Tetragonal CuBi2TiO6 from first principles

This crystal was modelled from ZnBi2TiO6 (P4mm) by replacing Zn by Cu.

How was it computed?
The geometry is from PBE+D3(BJ) (VASP, 520 eV cutoff) under symmetry constraints.

Computing times, on virtual CPUs of a shared server
Method | k-points | One run
PBE+D3(BJ) (VASP) | 6×6×6 | 2.8 min on 4 CPUs
One run is the wall time to compute the 10-atom cell from scratch, at fixed geometry with those k-points, plus any analysis of its bands, orbitals and charges, which differs between methods.

A machine-learned potential finds that this structure, once disturbed, distorts and gains at least 65 meV per atom. The density of states is a broadened average over interpolated bands, and can be 20% or more from the value at the Fermi level itself. PBE+D3(BJ) often misses the gap of magnetic compounds like this one. The spins were started parallel, and another order may lie lower.

What does the calculation predict?
Property | PBE+D3(BJ)
Formation energy (eV/atom) | −1.594
Spin moment per atom (μB) | 0.10
Volume per atom (Å³) | 13.26
Density of states at E_F (states/eV per atom) | 0.28

It has no band gap in PBE+D3(BJ), and the states at the Fermi level are mainly Cu d and O p.

Where are the atoms?
{"space_group": "P4mm (No. 99)", "abc_angstrom": [5.301, 5.301, 4.719], "angles": [90, 90, 90], "sites": [["O", "4d", 0.2572, 0.2572, 0.279], ["O", "1a", 0, 0, 0.8305], ["O", "1b", 0.5, 0.5, 0.7958], ["Ti", "1b", 0.5, 0.5, 0.4176], ["Cu", "1a", 0, 0, 0.4184], ["Bi", "2c", 0, 0.5, 0.9873]]}